Relaxed structures from a DFT study of W on In's site in In2O3 (Ia-3)

They can include metastable forms and reference structures, such as a clean host or a free molecule. Learned potentials proposed many of the starting structures, and made any amorphous part.

A periodic cell (In31O48W, charge +3), relaxed in r2SCAN:
80
Lattice="0 0 -10.1568 0 10.1568 0 10.1568 0 0" pbc="T T T"
In 2.568 2.917 -10.11
O 8.847 8.93 -9.412
O 3.692 1.359 -9.2
O 6.515 3.756 -9.182
O 1.402 6.51 -9.182
O 9.411 1.312 -8.936
O 6.511 0.977 -8.757
O 0.958 3.692 -8.8
O 8.799 6.116 -8.765
O 6.037 6.535 -8.834
O 4.036 8.762 -8.803
O 1.222 9.411 -8.846
O 3.738 4.135 -8.715
In 5.091 2.574 -7.946
In 10.15 7.572 -7.935
In 2.914 0.048 -7.591
In 7.928 0.003 -7.575
In 2.211 5.092 -7.585
In 7.269 5.11 -7.612
In 5.044 7.61 -7.274
In 0.047 2.569 -7.242
O 1.357 0.959 -6.466
O 8.83 4.119 -6.536
O 3.73 6.059 -6.489
O 9.176 8.752 -6.513
O 6.398 9.179 -6.519
O 4.133 1.443 -6.42
O 6.058 3.67 -6.428
O 0.975 6.517 -6.404
O 8.761 1.356 -6.122
O 6.485 6.425 -6.062
O 1.442 3.74 -6.023
O 3.621 8.831 -6.04
In 5.077 0 -5.081
In 2.573 2.212 -5.066
In 7.609 2.885 -5.113
In 5.077 5.078 -5.081
In 10.155 5.08 -5.082
In 7.58 7.943 -5.094
In 10.155 10.155 -5.082
In 2.545 7.27 -5.049
O 6.533 1.325 -4.121
O 3.669 3.731 -4.099
O 8.712 6.418 -4.136
O 1.392 8.798 -4.044
O 9.178 3.64 -3.759
O 6.424 4.097 -3.673
O 4.096 6.486 -3.734
O 6.021 8.713 -3.742
O 8.797 9.198 -3.695
O 3.754 0.976 -3.642
O 0.976 1.401 -3.646
O 1.324 6.038 -3.624
In 5.109 2.546 -2.888
In 10.107 7.589 -2.917
In 7.942 5.065 -2.577
In 2.225 10.146 -2.59
In 7.24 10.107 -2.57
In 2.885 5.046 -2.55
In 0.004 2.587 -2.23
In 5.064 7.582 -2.216
O 6.117 1.393 -1.36
O 1.356 4.038 -1.396
O 6.417 6.022 -1.445
O 9.197 6.463 -1.361
O 3.647 9.178 -1.407
O 8.932 0.743 -1.313
O 4.118 3.622 -1.327
O 0.753 8.848 -1.23
O 8.753 3.644 -0.981
O 3.639 6.4 -0.98
O 6.464 8.798 -0.961
O 1.31 1.226 -0.743
In 7.589 7.242 -0.051
W 0.001 0.005 0
In 5.076 -0.001 -0.003
In 7.568 2.227 -0.009
In 5.077 5.079 -0.002
In 10.155 5.077 -0.002
In 2.582 7.93 0

A periodic cell (In31O48W, charge +1), relaxed in r2SCAN:
80
Lattice="0 0 -10.1568 0 10.1568 0 10.1568 0 0" pbc="T T T"
In 2.558 2.897 -10.123
O 8.84 8.924 -9.39
O 3.682 1.348 -9.207
O 6.514 3.755 -9.187
O 1.415 6.478 -9.185
O 9.39 1.318 -8.94
O 6.488 0.974 -8.753
O 0.96 3.673 -8.811
O 8.806 6.109 -8.764
O 6.044 6.534 -8.841
O 4.04 8.749 -8.813
O 1.225 9.38 -8.836
O 3.742 4.122 -8.724
In 5.092 2.561 -7.953
In 0.006 7.578 -7.94
In 2.903 0.035 -7.61
In 2.212 5.084 -7.599
In 7.276 5.103 -7.621
In 7.933 10.144 -7.591
In 0.043 2.549 -7.263
In 5.048 7.607 -7.283
O 1.356 0.953 -6.485
O 8.835 4.109 -6.546
O 3.735 6.052 -6.496
O 9.177 8.737 -6.49
O 6.397 9.173 -6.521
O 4.129 1.435 -6.425
O 6.061 3.663 -6.431
O 0.979 6.506 -6.405
O 8.757 1.347 -6.126
O 6.489 6.417 -6.067
O 3.62 8.826 -6.05
O 1.443 3.733 -6.037
In 2.568 2.204 -5.074
In 7.614 2.876 -5.118
In 0.002 5.072 -5.086
In 5.08 5.072 -5.087
In 2.545 7.268 -5.056
In 7.591 7.94 -5.097
In 5.08 10.149 -5.085
In 0.002 10.15 -5.088
O 6.541 1.317 -4.122
O 3.67 3.727 -4.105
O 8.718 6.413 -4.134
O 1.402 8.796 -4.051
O 9.181 3.638 -3.769
O 3.761 0.97 -3.651
O 0.982 1.403 -3.68
O 6.424 4.092 -3.676
O 4.1 6.483 -3.742
O 6.033 8.71 -3.747
O 8.806 9.192 -3.685
O 1.327 6.035 -3.626
In 5.111 2.537 -2.89
In 10.12 7.597 -2.908
In 2.885 5.042 -2.552
In 7.948 5.062 -2.575
In 2.227 10.149 -2.581
In 7.259 10.11 -2.561
In 10.153 2.567 -2.235
In 5.071 7.584 -2.219
O 6.12 1.396 -1.362
O 1.356 4.033 -1.41
O 6.421 6.025 -1.449
O 9.203 6.474 -1.362
O 3.682 9.171 -1.422
O 8.938 0.766 -1.33
O 4.117 3.612 -1.332
O 0.792 8.83 -1.232
O 8.747 3.668 -0.988
O 3.646 6.39 -0.986
O 6.483 8.798 -0.965
O 1.327 1.221 -0.777
In 7.585 2.221 -0.004
In 0.004 5.073 -0.009
In 5.082 5.073 -0.009
In 7.606 7.25 -0.049
In 2.573 7.926 -0.017
In 5.081 10.15 -0.009
W 0.008 10.155 -0.003

A periodic cell (In31O48W, charge +1, atomic moments summing to 1.7 μB), relaxed in r2SCAN:
80
Lattice="0 0 -10.1568 0 10.1568 0 10.1568 0 0" pbc="T T T"
In 7.593 2.214 -10.122
In 2.543 2.892 -10.131
O 8.794 8.906 -9.31
O 3.673 1.351 -9.2
O 6.508 3.759 -9.178
O 1.405 6.507 -9.182
O 9.291 1.326 -8.872
O 0.957 3.684 -8.81
O 8.8 6.087 -8.752
O 6.039 6.537 -8.831
O 4.025 8.749 -8.813
O 1.218 9.405 -8.849
O 6.444 0.981 -8.734
O 3.731 4.127 -8.726
In 5.077 2.567 -7.949
In 10.133 7.589 -7.944
In 2.9 0.04 -7.608
In 2.201 5.094 -7.603
In 7.268 5.103 -7.611
In 7.94 10.155 -7.598
In 0.024 2.548 -7.269
In 5.048 7.616 -7.28
O 1.351 0.956 -6.49
O 8.824 4.113 -6.527
O 3.731 6.056 -6.497
O 9.181 8.738 -6.463
O 6.402 9.182 -6.517
O 4.121 1.44 -6.417
O 6.053 3.663 -6.421
O 0.97 6.514 -6.413
O 8.749 1.349 -6.091
O 6.488 6.424 -6.058
O 3.626 8.831 -6.051
O 1.433 3.737 -6.041
In 5.077 0 -5.081
In 10.156 -0.001 -5.081
In 2.557 2.209 -5.072
In 7.615 2.882 -5.1
In 5.077 5.078 -5.082
In 10.155 5.078 -5.081
In 2.539 7.275 -5.061
In 7.597 7.947 -5.089
O 6.529 1.325 -4.111
O 3.667 3.732 -4.104
O 8.721 6.419 -4.121
O 1.406 8.807 -4.071
O 0.974 1.418 -3.698
O 9.184 3.642 -3.749
O 6.424 4.1 -3.666
O 4.102 6.493 -3.741
O 6.033 8.717 -3.745
O 8.803 9.2 -3.672
O 3.752 0.975 -3.644
O 1.33 6.043 -3.635
In 5.107 2.54 -2.882
In 10.131 7.608 -2.892
In 2.214 0 -2.564
In 2.885 5.053 -2.552
In 7.953 5.062 -2.559
In 7.254 10.116 -2.554
In 0.021 2.567 -2.217
In 5.078 7.589 -2.213
O 1.354 4.069 -1.409
O 6.423 6.03 -1.436
O 9.197 6.473 -1.351
O 3.71 9.175 -1.428
O 8.937 0.751 -1.312
O 6.13 1.407 -1.349
O 4.115 3.619 -1.331
O 0.864 8.83 -1.289
O 8.749 3.65 -0.979
O 3.646 6.397 -0.985
O 6.482 8.805 -0.962
O 1.361 1.25 -0.852
W -0.001 -0.001 -0.003
In 5.077 0 -0.003
In 5.077 5.078 -0.003
In 10.155 5.078 -0.003
In 7.61 7.265 -0.031
In 2.562 7.942 -0.039

A periodic cell (In31O48W, charge +2, atomic moments summing to 0.9 μB), relaxed in r2SCAN:
80
Lattice="0 0 -10.1568 0 10.1568 0 10.1568 0 0" pbc="T T T"
In 2.547 2.888 -10.132
O 8.826 8.916 -9.356
O 3.685 1.35 -9.205
O 6.511 3.751 -9.189
O 1.412 6.48 -9.188
O 9.358 1.329 -8.931
O 6.485 0.976 -8.753
O 0.959 3.683 -8.812
O 8.804 6.106 -8.76
O 6.042 6.53 -8.839
O 4.046 8.748 -8.814
O 1.236 9.351 -8.834
O 3.733 4.119 -8.731
In 5.087 2.561 -7.956
In 0 7.587 -7.952
In 2.89 0.03 -7.618
In 2.208 5.085 -7.602
In 7.274 5.101 -7.622
In 7.94 10.148 -7.598
In 0.032 2.546 -7.274
In 5.051 7.61 -7.283
O 1.352 0.957 -6.481
O 8.829 4.111 -6.54
O 3.734 6.054 -6.501
O 9.177 8.739 -6.489
O 6.401 9.177 -6.52
O 4.121 1.431 -6.431
O 6.056 3.661 -6.43
O 0.974 6.509 -6.412
O 8.749 1.348 -6.122
O 6.492 6.418 -6.065
O 3.623 8.828 -6.051
O 1.434 3.732 -6.043
In 2.563 2.206 -5.078
In 7.612 2.879 -5.113
In 5.077 5.075 -5.087
In 10.156 5.076 -5.087
In 2.542 7.272 -5.061
In 7.592 7.945 -5.094
In 5.078 10.153 -5.086
In 10.155 10.154 -5.088
O 6.532 1.323 -4.122
O 3.663 3.732 -4.109
O 8.722 6.421 -4.128
O 1.404 8.802 -4.056
O 9.179 3.643 -3.763
O 3.752 0.973 -3.653
O 0.976 1.41 -3.683
O 6.42 4.097 -3.672
O 4.099 6.49 -3.744
O 6.035 8.72 -3.742
O 8.804 9.195 -3.692
O 1.325 6.041 -3.632
In 5.103 2.541 -2.89
In 10.124 7.608 -2.897
In 2.212 -0.001 -2.576
In 2.881 5.049 -2.553
In 7.947 5.068 -2.572
In 7.267 10.122 -2.555
In 10.151 2.564 -2.224
In 5.069 7.59 -2.217
O 6.107 1.402 -1.361
O 1.35 4.043 -1.415
O 6.423 6.034 -1.442
O 9.197 6.472 -1.36
O 3.674 9.176 -1.423
O 8.918 0.805 -1.339
O 4.113 3.622 -1.334
O 0.805 8.825 -1.246
O 8.741 3.674 -0.986
O 3.644 6.4 -0.985
O 6.473 8.803 -0.967
O 1.331 1.235 -0.811
W 0.002 0.002 -0.005
In 7.587 2.212 -0.009
In -0.001 5.076 -0.009
In 5.078 5.076 -0.009
In 7.61 7.266 -0.04
In 2.566 7.939 -0.013
In 5.077 10.154 -0.009

A periodic cell (In31O48W, charge +3), relaxed in r2SCAN:
80
Lattice="0 0 -10.1568 0 10.1568 0 10.1568 0 0" pbc="T T T"
O 6.506 3.73 -9.173
O 1.421 6.508 -9.157
O 8.805 8.81 -9.176
O 3.438 1.166 -8.982
O 6.032 6.507 -8.854
O 9.179 1.413 -8.828
O 0.963 3.698 -8.823
O 6.362 0.969 -8.727
O 3.733 4.02 -8.727
O 8.801 6.034 -8.74
O 4.027 8.819 -8.73
O 1.468 9.328 -8.59
In 5.123 2.568 -7.924
In 10.095 7.555 -7.915
W 2.853 0 -7.619
In 7.96 -0.001 -7.62
In 2.208 5.078 -7.62
In 7.271 5.078 -7.62
In 10.096 2.6 -7.324
In 5.122 7.588 -7.317
O 1.468 0.83 -6.651
O 4.028 1.335 -6.512
O 8.8 4.121 -6.5
O 3.734 6.135 -6.513
O 6.361 9.187 -6.513
O 6.031 3.648 -6.385
O 0.962 6.457 -6.417
O 9.178 8.743 -6.411
O 3.435 8.989 -6.259
O 8.805 1.345 -6.064
O 1.421 3.648 -6.082
O 6.506 6.426 -6.066
In 5.133 0.037 -5.068
In 7.643 2.893 -5.067
In 5.102 5.114 -5.056
In 10.152 5.054 -5.065
In 2.491 7.238 -5.07
In 7.615 7.939 -5.059
In 2.56 2.236 -5.024
In 10.118 10.136 -5.03
O 6.529 1.353 -4.116
O 3.678 3.761 -4.11
O 8.739 6.412 -4.112
O 1.451 8.816 -4.118
O 0.992 1.406 -3.78
O 4.091 6.543 -3.758
O 6.027 8.74 -3.754
O 3.76 0.962 -3.701
O 9.203 3.641 -3.743
O 6.43 4.118 -3.651
O 1.332 6.032 -3.65
O 8.812 9.165 -3.631
In 5.108 2.561 -2.879
In 0.005 7.603 -2.873
In 2.225 -0.001 -2.542
In 7.276 -0.001 -2.541
In 2.88 5.078 -2.541
In 7.975 5.077 -2.542
In 0.005 2.552 -2.211
In 5.108 7.595 -2.203
O 8.813 0.99 -1.452
O 1.332 4.123 -1.433
O 6.43 6.037 -1.433
O 3.759 9.194 -1.383
O 6.027 1.415 -1.328
O 4.09 3.613 -1.325
O 9.202 6.515 -1.341
O 0.991 8.748 -1.304
O 1.451 1.339 -0.965
O 8.739 3.743 -0.972
O 3.679 6.394 -0.973
O 6.529 8.803 -0.966
In 10.118 0.018 -0.053
In 2.56 7.919 -0.06
In 7.616 2.217 -0.024
In 2.492 2.918 -0.014
In 5.102 5.041 -0.027
In 10.152 5.101 -0.018
In 7.642 7.261 -0.015
In 5.132 10.119 -0.015

A periodic cell (In63O96W, charge +3), relaxed in r2SCAN:
160
Lattice="-10.1568 -10.1568 0 -10.1568 0 -10.1568 0 -10.1568 -10.1568" pbc="T T T"
O -11.5 -11.509 -19.335
O -14.271 -13.825 -18.976
O -16.583 -16.319 -18.892
In -13.045 -15.238 -17.764
In -12.348 -10.156 -17.774
In -10.219 -7.56 -17.475
In -15.242 -12.697 -17.44
O -8.686 -9.32 -16.81
O -16.285 -18.977 -16.671
O -16.576 -14.292 -16.67
O -13.879 -11.13 -16.661
O -11.105 -11.569 -16.569
O -14.279 -16.679 -16.545
O -18.907 -16.669 -16.231
O -13.813 -13.895 -16.209
O -11.501 -8.804 -16.214
In -15.188 -20.273 -15.217
In -12.679 -17.428 -15.227
In -15.224 -15.216 -15.221
In -17.779 -13.042 -15.239
In -12.704 -12.363 -15.228
In -10.189 -10.175 -15.198
In -7.604 -7.925 -15.187
In -10.157 -5.086 -15.226
O -13.804 -18.961 -14.262
O -16.644 -16.572 -14.265
O -11.578 -13.895 -14.271
O -8.706 -11.49 -14.3
O -13.797 -8.815 -14.269
O -9.175 -8.745 -13.952
O -11.126 -16.662 -13.894
O -16.212 -13.81 -13.891
O -14.265 -11.575 -13.892
O -6.413 -9.194 -13.864
O -11.12 -6.514 -13.9
O -13.888 -16.199 -13.81
O -18.974 -14.273 -13.812
O -8.827 -14.271 -13.802
O -11.497 -11.137 -13.801
In -15.213 -17.757 -13.024
In -10.159 -12.704 -13.032
In -17.438 -15.236 -12.696
In -12.347 -15.236 -12.696
In -13.04 -10.152 -12.701
In -7.95 -10.165 -12.694
In -2.882 -10.162 -12.689
In -12.353 -5.079 -12.696
In -10.158 -17.766 -12.36
In -15.213 -12.715 -12.368
In -10.155 -7.613 -12.361
In -5.079 -12.698 -12.345
O -11.496 -19.333 -11.591
O -8.826 -16.199 -11.59
O -13.887 -14.272 -11.582
O -6.412 -11.125 -11.589
O -11.505 -9.179 -11.593
O -8.818 -6.04 -11.579
O -11.125 -13.809 -11.498
O -9.184 -11.578 -11.511
O -16.57 -11.121 -11.53
O -14.294 -8.738 -11.478
O -4.108 -8.737 -11.5
O -6.055 -6.507 -11.501
O -11.12 -3.644 -11.491
O -19.33 -11.567 -11.44
O -8.736 -8.811 -11.154
O -11.577 -16.576 -11.121
O -16.644 -13.9 -11.127
O -6.503 -13.914 -11.127
O -13.805 -11.51 -11.129
O -3.641 -11.498 -11.122
O -11.581 -6.413 -11.131
In -10.187 -20.295 -10.194
In -7.663 -17.402 -10.174
In -15.223 -15.257 -10.172
In -10.162 -15.218 -10.164
In -12.678 -13.042 -10.165
In -17.76 -12.39 -10.206
In -7.619 -12.356 -10.157
In -15.189 -10.197 -10.176
In -10.165 -10.156 -10.163
In -2.547 -7.95 -10.164
In -12.696 -7.949 -10.171
In -7.623 -7.273 -10.152
In -15.232 -5.092 -10.163
In -10.157 -5.07 -10.165
In -12.696 -2.886 -10.161
In -5.079 -10.155 -10.149
O -8.722 -13.904 -9.181
O -11.599 -11.488 -9.181
O -6.504 -8.807 -9.185
O -13.813 -6.429 -9.176
O -3.654 -6.418 -9.182
O -8.749 -3.645 -9.16
O -16.881 -9.001 -8.978
O -9.195 -16.651 -8.82
O -14.28 -13.791 -8.847
O -6.051 -11.58 -8.822
O -11.162 -8.729 -8.821
O -0.949 -8.745 -8.822
O -9.189 -6.472 -8.816
O -11.502 -14.265 -8.73
O -16.285 -11.493 -8.722
O -8.829 -11.127 -8.738
O -13.975 -9.191 -8.726
O -3.722 -9.183 -8.731
O -6.419 -6.022 -8.722
O -11.51 -4.121 -8.735
O -8.685 -0.836 -8.583
In -10.161 -12.697 -7.953
In -5.083 -7.617 -7.951
In -15.194 -7.591 -7.927
In -10.218 -2.597 -7.918
In -7.956 -15.247 -7.619
W -17.472 -10.157 -7.618
In -12.366 -10.157 -7.618
In -7.285 -10.156 -7.619
In -7.955 -5.066 -7.616
In -2.888 -5.074 -7.627
In -10.161 -7.617 -7.283
In -5.037 -2.565 -7.31
O -13.976 -11.123 -6.51
O -8.829 -9.187 -6.497
O -11.502 -6.05 -6.505
O -1.353 -6.035 -6.5
O -6.426 -3.994 -6.501
O -9.19 -13.841 -6.418
O -11.162 -11.585 -6.415
O -6.052 -8.735 -6.415
O -4.114 -6.486 -6.416
O -9.195 -3.662 -6.415
O -6.726 -1.157 -6.258
O -6.505 -11.507 -6.051
O -11.601 -8.826 -6.054
O -8.723 -6.41 -6.054
O -3.657 -3.727 -6.058
In -12.695 -12.364 -5.065
In -10.165 -10.158 -5.072
In -5.08 -10.159 -5.087
In -7.619 -7.957 -5.079
In -2.54 -7.27 -5.075
In -10.163 -5.096 -5.071
In -5.075 -5.063 -5.072
In -7.663 -2.912 -5.061
O -8.736 -11.502 -4.082
O -6.502 -6.399 -4.109
O -1.424 -3.743 -4.103
O -6.064 -3.614 -3.76
O -4.136 -1.418 -3.758
O -9.184 -8.734 -3.724
O -3.742 -6.044 -3.651
O -11.504 -11.134 -3.642
O -6.412 -9.188 -3.647
In -10.156 -12.699 -2.873
In -5.079 -7.615 -2.891
In -7.95 -10.149 -2.542
In -7.276 -5.079 -2.54
O -3.741 -4.111 -1.427
O -6.064 -6.542 -1.319
O -8.706 -8.823 -0.937

A periodic cell (In31O48W, charge +3), relaxed in HSE06:
80
Lattice="0 0 -10.1568 0 10.1568 0 10.1568 0 0" pbc="T T T"
O 6.5 3.732 -9.173
O 1.417 6.508 -9.155
O 8.812 8.811 -9.174
O 3.438 1.155 -8.967
O 9.17 1.417 -8.828
O 0.962 3.707 -8.823
O 6.036 6.506 -8.85
O 6.363 0.972 -8.729
O 3.73 4.014 -8.73
O 8.8 6.043 -8.739
O 4.033 8.828 -8.723
O 1.483 9.333 -8.582
In 5.121 2.569 -7.923
In 10.103 7.56 -7.916
W 2.841 0 -7.621
In 7.965 0 -7.62
In 2.211 5.078 -7.62
In 7.271 5.077 -7.62
In 10.104 2.595 -7.324
In 5.122 7.585 -7.317
O 1.485 0.824 -6.657
O 4.033 1.326 -6.518
O 8.8 4.112 -6.501
O 3.73 6.142 -6.51
O 6.362 9.183 -6.51
O 6.035 3.649 -6.39
O 0.962 6.448 -6.417
O 9.17 8.738 -6.412
O 3.435 9 -6.275
O 8.813 1.345 -6.066
O 1.417 3.648 -6.084
O 6.501 6.423 -6.067
In 5.137 0.04 -5.065
In 7.639 2.889 -5.068
In 5.095 5.106 -5.06
In 10.149 5.053 -5.065
In 2.489 7.241 -5.073
In 7.615 7.935 -5.058
In 2.557 2.231 -5.031
In 10.128 10.131 -5.041
O 6.527 1.353 -4.109
O 3.674 3.754 -4.106
O 8.74 6.411 -4.105
O 1.448 8.81 -4.111
O 0.994 1.401 -3.782
O 4.087 6.538 -3.762
O 6.034 8.746 -3.753
O 3.757 0.965 -3.707
O 9.196 3.644 -3.742
O 6.425 4.111 -3.654
O 1.334 6.035 -3.655
O 8.817 9.165 -3.64
In 5.103 2.559 -2.874
In 0.004 7.605 -2.87
In 2.227 -0.001 -2.542
In 2.881 5.078 -2.542
In 7.966 5.078 -2.542
In 7.285 10.156 -2.541
In 0.005 2.55 -2.213
In 5.103 7.597 -2.21
O 8.817 0.99 -1.443
O 1.335 4.12 -1.428
O 6.425 6.044 -1.429
O 3.758 9.19 -1.378
O 6.034 1.409 -1.33
O 4.087 3.618 -1.322
O 9.196 6.512 -1.341
O 0.994 8.754 -1.301
O 1.449 1.345 -0.973
O 8.739 3.744 -0.978
O 3.674 6.402 -0.978
O 6.526 8.803 -0.972
In 2.557 7.925 -0.051
In 10.129 0.024 -0.041
In 7.615 2.22 -0.024
In 2.489 2.913 -0.011
In 5.095 5.049 -0.024
In 10.149 5.102 -0.018
In 7.64 7.267 -0.015
In 5.136 10.116 -0.017

A periodic cell (In31O48W, charge +2, net moment 1 μB), relaxed in HSE06:
80
Lattice="0 0 -10.1568 0 10.1568 0 10.1568 0 0" pbc="T T T"
In 2.512 2.892 -10.155
O 6.496 3.736 -9.177
O 1.42 6.498 -9.165
O 8.794 8.814 -9.18
O 3.539 1.189 -9.042
O 9.176 1.423 -8.825
O 0.967 3.693 -8.82
O 6.03 6.515 -8.839
O 6.392 0.975 -8.734
O 3.729 4.045 -8.732
O 8.803 6.047 -8.738
O 4.034 8.831 -8.739
O 1.424 9.328 -8.591
In 5.1 2.549 -7.942
In 10.122 7.585 -7.931
In 7.965 0 -7.62
In 2.203 5.078 -7.619
In 7.269 5.076 -7.62
W 2.858 10.152 -7.625
In 10.129 2.566 -7.307
In 5.101 7.604 -7.299
O 1.427 0.844 -6.63
O 4.035 1.32 -6.507
O 8.804 4.106 -6.504
O 3.73 6.111 -6.509
O 6.391 9.178 -6.508
O 6.03 3.638 -6.402
O 0.966 6.465 -6.42
O 9.175 8.732 -6.416
O 3.535 8.966 -6.201
O 8.792 1.34 -6.061
O 1.421 3.666 -6.073
O 6.497 6.417 -6.064
In 5.109 0.011 -5.067
In 2.551 2.207 -5.051
In 7.633 2.883 -5.075
In 5.089 5.094 -5.069
In 10.152 5.059 -5.072
In 2.512 7.263 -5.084
In 7.618 7.939 -5.068
In 10.144 10.132 -5.062
O 6.514 1.344 -4.118
O 3.666 3.746 -4.112
O 8.738 6.412 -4.107
O 1.444 8.807 -4.104
O 0.987 1.405 -3.776
O 4.093 6.528 -3.759
O 3.749 0.973 -3.686
O 9.194 3.645 -3.743
O 6.424 4.109 -3.657
O 1.338 6.04 -3.66
O 6.043 8.736 -3.747
O 8.82 9.17 -3.646
In 5.096 2.553 -2.881
In 0.005 7.607 -2.873
In 2.218 0 -2.542
In 7.284 -0.001 -2.543
In 2.877 5.075 -2.544
In 7.965 5.077 -2.543
In 0.005 2.549 -2.211
In 5.098 7.6 -2.206
O 8.819 0.986 -1.439
O 1.339 4.115 -1.423
O 6.425 6.045 -1.427
O 3.75 9.18 -1.401
O 6.043 1.419 -1.339
O 4.093 3.624 -1.327
O 9.195 6.51 -1.341
O 0.987 8.75 -1.302
O 1.444 1.347 -0.976
O 8.738 3.744 -0.977
O 3.668 6.405 -0.976
O 6.515 8.81 -0.968
In 10.139 0.025 -0.024
In 7.618 2.215 -0.016
In 5.089 5.058 -0.017
In 10.152 5.095 -0.013
In 7.633 7.272 -0.01
In 2.555 7.942 -0.041
In 5.11 10.144 -0.02

A periodic cell (In31O48W, charge +3), relaxed in DD-RSH-CAM:
80
Lattice="0 0 -10.1568 0 10.1568 0 10.1568 0 0" pbc="T T T"
O 6.492 3.729 -9.172
O 1.409 6.518 -9.156
O 8.827 8.811 -9.172
O 3.445 1.155 -8.956
O 9.168 1.415 -8.823
O 0.959 3.718 -8.82
O 6.037 6.498 -8.843
O 6.368 0.974 -8.738
O 3.723 4.01 -8.734
O 8.792 6.043 -8.746
O 4.04 8.83 -8.725
O 1.506 9.341 -8.584
In 5.124 2.568 -7.925
In 10.095 7.55 -7.917
W 2.862 -0.001 -7.62
In 7.967 -0.001 -7.62
In 2.203 5.078 -7.62
In 7.268 5.078 -7.62
In 10.095 2.606 -7.323
In 5.123 7.587 -7.315
O 1.507 0.816 -6.657
O 4.041 1.324 -6.517
O 8.791 4.112 -6.494
O 3.723 6.146 -6.506
O 6.367 9.181 -6.501
O 6.037 3.656 -6.397
O 0.959 6.437 -6.42
O 9.168 8.74 -6.417
O 3.443 8.999 -6.285
O 8.828 1.344 -6.068
O 1.41 3.638 -6.084
O 6.492 6.426 -6.068
In 5.146 0.047 -5.065
In 7.64 2.89 -5.068
In 5.095 5.104 -5.059
In 10.143 5.053 -5.063
In 2.483 7.228 -5.068
In 7.613 7.936 -5.059
In 2.559 2.229 -5.026
In 10.125 10.123 -5.035
O 6.525 1.359 -4.107
O 3.679 3.75 -4.101
O 8.741 6.416 -4.101
O 1.439 8.798 -4.106
O 0.998 1.392 -3.782
O 4.086 6.527 -3.756
O 3.756 0.966 -3.711
O 9.191 3.65 -3.739
O 6.428 4.109 -3.661
O 1.333 6.033 -3.659
O 6.037 8.753 -3.748
O 8.811 9.16 -3.645
In 5.105 2.56 -2.874
In 0.001 7.603 -2.868
In 2.224 -0.001 -2.542
In 7.286 -0.001 -2.541
In 2.879 5.078 -2.542
In 7.964 5.078 -2.541
In 0 2.553 -2.215
In 5.104 7.596 -2.209
O 8.811 0.995 -1.438
O 1.333 4.122 -1.424
O 6.429 6.047 -1.423
O 3.756 9.19 -1.373
O 6.037 1.402 -1.335
O 4.086 3.628 -1.327
O 9.191 6.506 -1.344
O 0.998 8.763 -1.301
O 1.44 1.357 -0.977
O 8.741 3.739 -0.982
O 3.68 6.405 -0.983
O 6.524 8.796 -0.976
In 2.56 7.926 -0.057
In 10.125 0.032 -0.048
In 7.613 2.219 -0.024
In 2.483 2.927 -0.015
In 5.095 5.051 -0.024
In 10.143 5.103 -0.02
In 7.64 7.265 -0.014
In 5.145 10.108 -0.018

A periodic cell (In31O48W, charge +2, net moment 1 μB), relaxed in DD-RSH-CAM:
80
Lattice="0 0 -10.1568 0 10.1568 0 10.1568 0 0" pbc="T T T"
O 6.49 3.734 -9.177
O 1.414 6.502 -9.166
O 8.803 8.811 -9.179
O 3.547 1.193 -9.035
O 9.174 1.419 -8.821
O 0.967 3.7 -8.816
O 6.033 6.51 -8.833
O 6.396 0.977 -8.74
O 3.725 4.043 -8.738
O 8.799 6.051 -8.744
O 4.037 8.837 -8.736
O 1.439 9.331 -8.59
In 5.102 2.552 -7.946
In 10.123 7.585 -7.932
In 7.969 -0.001 -7.62
In 2.198 5.078 -7.619
In 7.27 5.076 -7.62
W 2.871 10.152 -7.625
In 10.129 2.566 -7.306
In 5.103 7.601 -7.296
O 1.441 0.84 -6.631
O 4.038 1.314 -6.511
O 8.8 4.102 -6.498
O 3.725 6.114 -6.504
O 6.395 9.176 -6.502
O 6.032 3.644 -6.408
O 0.966 6.458 -6.424
O 9.172 8.736 -6.42
O 3.544 8.962 -6.207
O 8.8 1.343 -6.062
O 1.414 3.66 -6.073
O 6.491 6.419 -6.064
In 5.112 0.011 -5.066
In 2.548 2.205 -5.051
In 7.633 2.884 -5.075
In 5.088 5.092 -5.069
In 10.149 5.06 -5.072
In 2.507 7.257 -5.083
In 7.618 7.94 -5.068
In 10.146 10.129 -5.065
O 6.508 1.348 -4.116
O 3.67 3.74 -4.11
O 8.742 6.415 -4.104
O 1.437 8.801 -4.1
O 0.987 1.398 -3.774
O 4.091 6.521 -3.755
O 3.745 0.973 -3.695
O 9.19 3.652 -3.739
O 6.427 4.105 -3.663
O 1.339 6.041 -3.665
O 6.045 8.742 -3.743
O 8.816 9.169 -3.654
In 5.095 2.553 -2.882
In 0.003 7.607 -2.874
In 2.214 0 -2.542
In 7.284 -0.001 -2.543
In 2.877 5.075 -2.544
In 7.965 5.077 -2.543
In 0.002 2.549 -2.21
In 5.096 7.6 -2.206
O 8.815 0.987 -1.431
O 1.339 4.114 -1.418
O 6.428 6.049 -1.422
O 3.745 9.18 -1.393
O 6.046 1.413 -1.343
O 4.09 3.632 -1.331
O 9.192 6.504 -1.345
O 0.988 8.757 -1.304
O 1.437 1.353 -0.98
O 8.741 3.74 -0.98
O 3.672 6.411 -0.978
O 6.508 8.806 -0.97
In 10.142 0.028 -0.021
In 7.618 2.215 -0.016
In 2.507 2.897 0.001
In 5.088 5.061 -0.017
In 10.149 5.095 -0.013
In 7.633 7.27 -0.011
In 2.552 7.944 -0.041
In 5.113 10.144 -0.021
